Tetragonal Pb4F4I3Br from first principles

Pb4F4I3Br was derived from GeClBr (P21) by replacing Cl by F, then replacing 75% of the Br by I in an ordered pattern, then replacing Ge by Pb.

r2SCAN+rVV10: meta-GGA DFT (our DFT code), gave the structure
HSE06: hybrid DFT (our DFT code), at the r2SCAN+rVV10 geometry
rVV10: plane-wave DFT (our DFT code), relaxed for itself

Computing times, on virtual CPUs of a shared Intel Xeon server
Method | k-points | One run
r2SCAN+rVV10 (our DFT code) | 4×4×4 | 2.4 min on 1 CPU
rVV10 (our DFT code) | 4×4×4 | 91 s on 1 CPU
r2SCAN+rVV10+SOC (our DFT code) | 4×4×4 | 1.8 min on 4 CPUs
HSE06 (our DFT code) | 2×2×2 | 78 s on 1 CPU
DD-r2SCANH (VASP) | 2×2×2 | not given
One run is the wall time to compute the 12-atom cell from scratch, at fixed geometry with those k-points, plus any analysis of its bands, orbitals and charges, which differs between methods. One run of DD-r2SCANH (VASP) leaves out the run for its permittivity.

Spin-orbit coupling is left out of the properties listed below, though the crystal holds I and Pb. The formation energy's elemental references include the Br2 molecule and the I2 molecule.

data_Pb4F4I3Br
_symmetry_space_group_name_H-M 'I4mm'
_symmetry_Int_Tables_number 107
_cell_length_a 5.923
_cell_length_b 5.923
_cell_length_c 17.361
_cell_angle_alpha 90
_cell_angle_beta 90
_cell_angle_gamma 90
loop_
_atom_site_label
_atom_site_fract_x
_atom_site_fract_y
_atom_site_fract_z
F1 0.2489 0.2489 0.0435
Pb1 0 0.5 0.46
Pb2 0 0 0.1265
Pb3 0 0 0.6254
I1 0 0.5 0.2163
I2 0 0 0.8731
Br1 0 0 0.3887

Band gap (eV): r2SCAN+rVV10 gives 2.28, HSE06 gives 2.79, rVV10 gives 1.79
Formation energy (eV/atom): r2SCAN+rVV10 gives −1.861, rVV10 gives −1.799
Volume per atom (Å³): r2SCAN+rVV10 gives 25.38, rVV10 gives 26.20
Bulk modulus (GPa): rVV10 gives 28

In r2SCAN+rVV10 the gap is direct; the valence edge is mainly I p; the conduction edge is mainly Pb p. Local-orbital LDA in the program SIESTA disagrees on the volume per atom, giving 23.17 Å³.

At 0 K, r2SCAN+rVV10 finds no imaginary vibration at the zone centre.